Relaxed structures: YScO4

Hydrostatic pressure was applied to YScO4. The atoms and the lattice relaxed at each pressure.

YScO4 (Cm), relaxed in LDA (GPAW):
{"group": "Cm", "cell": {"a": 6.593, "b": 3.504, "c": 5.812, "beta": 96.11}, "sites": [["O", "2a", 0.0367, 0, 0.3885], ["O", "2a", 0.0846, 0.5, 0.7641], ["O", "2a", 0.2745, 0.5, 0.6616], ["O", "2a", 0.3259, 0, 0.0951], ["Sc", "2a", 0.3585, 0, 0.4551], ["Y", "2a", 0.4986, 0.5, 0.9994]]}

YScO4 (Cm), relaxed in r2SCAN+D3(BJ)-ATM (our DFT code):
{"group": "Cm", "cell": {"a": 6.674, "b": 3.551, "c": 5.931, "beta": 96.09}, "sites": [["O", "2a", 0.0365, 0, 0.3871], ["O", "2a", 0.0841, 0.5, 0.7634], ["O", "2a", 0.2746, 0.5, 0.6629], ["O", "2a", 0.3261, 0, 0.0963], ["Sc", "2a", 0.3592, 0, 0.4547], ["Y", "2a", 0.4983, 0.5, 0.9994]]}

YScO4 (Cm), relaxed in mBEEF (VASP):
{"group": "Cm", "cell": {"a": 6.726, "b": 3.564, "c": 6.013, "beta": 95.83}, "sites": [["O", "2a", 0.0358, 0, 0.3833], ["O", "2a", 0.0822, 0.5, 0.7622], ["O", "2a", 0.2755, 0.5, 0.6649], ["O", "2a", 0.3263, 0, 0.0952], ["Sc", "2a", 0.3595, 0, 0.4564], ["Y", "2a", 0.4995, 0.5, 0.0018]]}

YScO4 (Cm), relaxed in vdW-DF-C09 (SIESTA):
{"group": "Cm", "cell": {"a": 6.663, "b": 3.566, "c": 5.896, "beta": 96.02}, "sites": [["O", "2a", 0.0365, 0, 0.389], ["O", "2a", 0.0827, 0.5, 0.765], ["O", "2a", 0.2758, 0.5, 0.6602], ["O", "2a", 0.3265, 0, 0.0952], ["Sc", "2a", 0.3586, 0, 0.4554], ["Y", "2a", 0.4988, 0.5, 0.9991]]}

YScO4 (Cm), at 3 GPa, relaxed in HSE06 (our DFT code):
{"group": "Cm", "cell": {"a": 6.651, "b": 3.522, "c": 5.905, "beta": 95.97}, "sites": [["O", "2a", 0.0364, 0, 0.3862], ["O", "2a", 0.0847, 0.5, 0.762], ["O", "2a", 0.2733, 0.5, 0.665], ["O", "2a", 0.3261, 0, 0.0965], ["Sc", "2a", 0.3592, 0, 0.4546], ["Y", "2a", 0.4991, 0.5, 0.9996]]}

YScO4 (Cm), at 3 GPa, relaxed in PBEsol (our DFT code):
{"group": "Cm", "cell": {"a": 6.628, "b": 3.525, "c": 5.852, "beta": 96.05}, "sites": [["O", "2a", 0.0366, 0, 0.3885], ["O", "2a", 0.0842, 0.5, 0.7639], ["O", "2a", 0.2747, 0.5, 0.6618], ["O", "2a", 0.326, 0, 0.0953], ["Sc", "2a", 0.3585, 0, 0.4548], ["Y", "2a", 0.4988, 0.5, 0.9995]]}

YScO4 (Cm), at 3 GPa, relaxed in r2SCAN (our DFT code):
{"group": "Cm", "cell": {"a": 6.653, "b": 3.539, "c": 5.907, "beta": 96.12}, "sites": [["O", "2a", 0.0366, 0, 0.3876], ["O", "2a", 0.0843, 0.5, 0.7638], ["O", "2a", 0.2746, 0.5, 0.6623], ["O", "2a", 0.3259, 0, 0.096], ["Sc", "2a", 0.3592, 0, 0.4549], ["Y", "2a", 0.4982, 0.5, 0.9992]]}

YScO4 (Cm), at 3 GPa, relaxed in LDA (GPAW):
{"group": "Cm", "cell": {"a": 6.561, "b": 3.488, "c": 5.776, "beta": 96.19}, "sites": [["O", "2a", 0.0368, 0, 0.3893], ["O", "2a", 0.0851, 0.5, 0.7648], ["O", "2a", 0.2745, 0.5, 0.6605], ["O", "2a", 0.3256, 0, 0.0947], ["Sc", "2a", 0.3586, 0, 0.4553], ["Y", "2a", 0.4982, 0.5, 0.9991]]}

YScO4 (Cm), at 3 GPa, relaxed in r2SCAN+D3(BJ)-ATM (our DFT code):
{"group": "Cm", "cell": {"a": 6.641, "b": 3.533, "c": 5.893, "beta": 96.15}, "sites": [["O", "2a", 0.0367, 0, 0.3879], ["O", "2a", 0.0844, 0.5, 0.764], ["O", "2a", 0.2746, 0.5, 0.6619], ["O", "2a", 0.3258, 0, 0.0959], ["Sc", "2a", 0.3593, 0, 0.455], ["Y", "2a", 0.4981, 0.5, 0.9991]]}

YScO4 (Cm), at 3 GPa, relaxed in mBEEF (VASP):
{"group": "Cm", "cell": {"a": 6.694, "b": 3.542, "c": 5.973, "beta": 95.89}, "sites": [["O", "2a", 0.036, 0, 0.384], ["O", "2a", 0.0825, 0.5, 0.7628], ["O", "2a", 0.2755, 0.5, 0.6643], ["O", "2a", 0.326, 0, 0.0949], ["Sc", "2a", 0.3594, 0, 0.4565], ["Y", "2a", 0.4994, 0.5, 0.0014]]}

YScO4 (Cm), at 3 GPa, relaxed in vdW-DF-C09 (SIESTA):
{"group": "Cm", "cell": {"a": 6.629, "b": 3.549, "c": 5.853, "beta": 96.11}, "sites": [["O", "2a", 0.0366, 0, 0.3899], ["O", "2a", 0.0833, 0.5, 0.7658], ["O", "2a", 0.2757, 0.5, 0.6589], ["O", "2a", 0.3263, 0, 0.0948], ["Sc", "2a", 0.3587, 0, 0.4556], ["Y", "2a", 0.4983, 0.5, 0.9988]]}

YScO4 (Cm), at 6 GPa, relaxed in HSE06 (our DFT code):
{"group": "Cm", "cell": {"a": 6.621, "b": 3.504, "c": 5.87, "beta": 96.03}, "sites": [["O", "2a", 0.0366, 0, 0.3869], ["O", "2a", 0.085, 0.5, 0.7625], ["O", "2a", 0.2733, 0.5, 0.6641], ["O", "2a", 0.3258, 0, 0.0961], ["Sc", "2a", 0.3591, 0, 0.4548], ["Y", "2a", 0.4989, 0.5, 0.9994]]}

YScO4 (Cm), at 6 GPa, relaxed in PBEsol (our DFT code):
{"group": "Cm", "cell": {"a": 6.596, "b": 3.508, "c": 5.816, "beta": 96.13}, "sites": [["O", "2a", 0.0367, 0, 0.3892], ["O", "2a", 0.0847, 0.5, 0.7646], ["O", "2a", 0.2747, 0.5, 0.6607], ["O", "2a", 0.3257, 0, 0.0949], ["Sc", "2a", 0.3586, 0, 0.4551], ["Y", "2a", 0.4984, 0.5, 0.9992]]}

YScO4 (Cm), at 6 GPa, relaxed in r2SCAN (our DFT code):
{"group": "Cm", "cell": {"a": 6.622, "b": 3.522, "c": 5.871, "beta": 96.2}, "sites": [["O", "2a", 0.0368, 0, 0.3883], ["O", "2a", 0.0847, 0.5, 0.7645], ["O", "2a", 0.2746, 0.5, 0.6613], ["O", "2a", 0.3256, 0, 0.0957], ["Sc", "2a", 0.3593, 0, 0.4551], ["Y", "2a", 0.4979, 0.5, 0.999]]}

YScO4 (Cm), at 6 GPa, relaxed in LDA (GPAW):
{"group": "Cm", "cell": {"a": 6.53, "b": 3.474, "c": 5.743, "beta": 96.27}, "sites": [["O", "2a", 0.037, 0, 0.39], ["O", "2a", 0.0855, 0.5, 0.7656], ["O", "2a", 0.2744, 0.5, 0.6594], ["O", "2a", 0.3253, 0, 0.0943], ["Sc", "2a", 0.3587, 0, 0.4555], ["Y", "2a", 0.4978, 0.5, 0.9989]]}

YScO4 (Cm), at 6 GPa, relaxed in r2SCAN+D3(BJ)-ATM (our DFT code):
{"group": "Cm", "cell": {"a": 6.61, "b": 3.517, "c": 5.858, "beta": 96.23}, "sites": [["O", "2a", 0.0368, 0, 0.3885], ["O", "2a", 0.0849, 0.5, 0.7647], ["O", "2a", 0.2746, 0.5, 0.6609], ["O", "2a", 0.3255, 0, 0.0956], ["Sc", "2a", 0.3593, 0, 0.4552], ["Y", "2a", 0.4977, 0.5, 0.9989]]}

YScO4 (Cm), at 6 GPa, relaxed in mBEEF (VASP):
{"group": "Cm", "cell": {"a": 6.664, "b": 3.523, "c": 5.934, "beta": 95.95}, "sites": [["O", "2a", 0.0363, 0, 0.3847], ["O", "2a", 0.0827, 0.5, 0.7634], ["O", "2a", 0.2755, 0.5, 0.6636], ["O", "2a", 0.3256, 0, 0.0946], ["Sc", "2a", 0.3594, 0, 0.4564], ["Y", "2a", 0.4993, 0.5, 0.0011]]}

YScO4 (Cm), at 6 GPa, relaxed in vdW-DF-C09 (SIESTA):
{"group": "Cm", "cell": {"a": 6.596, "b": 3.532, "c": 5.817, "beta": 96.19}, "sites": [["O", "2a", 0.0367, 0, 0.3906], ["O", "2a", 0.0837, 0.5, 0.7666], ["O", "2a", 0.2757, 0.5, 0.6578], ["O", "2a", 0.326, 0, 0.0945], ["Sc", "2a", 0.3587, 0, 0.4558], ["Y", "2a", 0.4979, 0.5, 0.9985]]}

YScO4 (Cm), at 9 GPa, relaxed in HSE06 (our DFT code):
{"group": "Cm", "cell": {"a": 6.593, "b": 3.487, "c": 5.836, "beta": 96.09}, "sites": [["O", "2a", 0.0368, 0, 0.3875], ["O", "2a", 0.0853, 0.5, 0.7631], ["O", "2a", 0.2734, 0.5, 0.6632], ["O", "2a", 0.3255, 0, 0.0958], ["Sc", "2a", 0.3591, 0, 0.4551], ["Y", "2a", 0.4987, 0.5, 0.9991]]}

YScO4 (Cm), at 9 GPa, relaxed in PBEsol (our DFT code):
{"group": "Cm", "cell": {"a": 6.566, "b": 3.494, "c": 5.781, "beta": 96.22}, "sites": [["O", "2a", 0.0369, 0, 0.39], ["O", "2a", 0.0851, 0.5, 0.7654], ["O", "2a", 0.2746, 0.5, 0.6596], ["O", "2a", 0.3255, 0, 0.0945], ["Sc", "2a", 0.3587, 0, 0.4554], ["Y", "2a", 0.498, 0.5, 0.999]]}

YScO4 (Cm), at 9 GPa, relaxed in r2SCAN (our DFT code):
{"group": "Cm", "cell": {"a": 6.591, "b": 3.507, "c": 5.837, "beta": 96.28}, "sites": [["O", "2a", 0.0369, 0, 0.3889], ["O", "2a", 0.0851, 0.5, 0.7651], ["O", "2a", 0.2746, 0.5, 0.6602], ["O", "2a", 0.3253, 0, 0.0954], ["Sc", "2a", 0.3594, 0, 0.4553], ["Y", "2a", 0.4975, 0.5, 0.9988]]}

YScO4 (Cm), at 9 GPa, relaxed in LDA (GPAW):
{"group": "Cm", "cell": {"a": 6.5, "b": 3.461, "c": 5.71, "beta": 96.37}, "sites": [["O", "2a", 0.0371, 0, 0.3907], ["O", "2a", 0.086, 0.5, 0.7665], ["O", "2a", 0.2744, 0.5, 0.6583], ["O", "2a", 0.3251, 0, 0.094], ["Sc", "2a", 0.3589, 0, 0.4558], ["Y", "2a", 0.4973, 0.5, 0.9987]]}

YScO4 (Cm), at 9 GPa, relaxed in r2SCAN+D3(BJ)-ATM (our DFT code):
{"group": "Cm", "cell": {"a": 6.579, "b": 3.502, "c": 5.824, "beta": 96.31}, "sites": [["O", "2a", 0.0369, 0, 0.3892], ["O", "2a", 0.0853, 0.5, 0.7654], ["O", "2a", 0.2745, 0.5, 0.6598], ["O", "2a", 0.3252, 0, 0.0953], ["Sc", "2a", 0.3594, 0, 0.4554], ["Y", "2a", 0.4973, 0.5, 0.9987]]}

YScO4 (Cm), at 9 GPa, relaxed in mBEEF (VASP):
{"group": "Cm", "cell": {"a": 6.636, "b": 3.505, "c": 5.899, "beta": 96.02}, "sites": [["O", "2a", 0.0365, 0, 0.3853], ["O", "2a", 0.083, 0.5, 0.764], ["O", "2a", 0.2755, 0.5, 0.663], ["O", "2a", 0.3253, 0, 0.0943], ["Sc", "2a", 0.3595, 0, 0.4564], ["Y", "2a", 0.499, 0.5, 0.0008]]}

YScO4 (Cm), at 9 GPa, relaxed in vdW-DF-C09 (SIESTA):
{"group": "Cm", "cell": {"a": 6.56, "b": 3.52, "c": 5.784, "beta": 96.31}, "sites": [["O", "2a", 0.0368, 0, 0.3914], ["O", "2a", 0.0844, 0.5, 0.7677], ["O", "2a", 0.2755, 0.5, 0.6564], ["O", "2a", 0.3257, 0, 0.0942], ["Sc", "2a", 0.3591, 0, 0.4561], ["Y", "2a", 0.4972, 0.5, 0.9981]]}
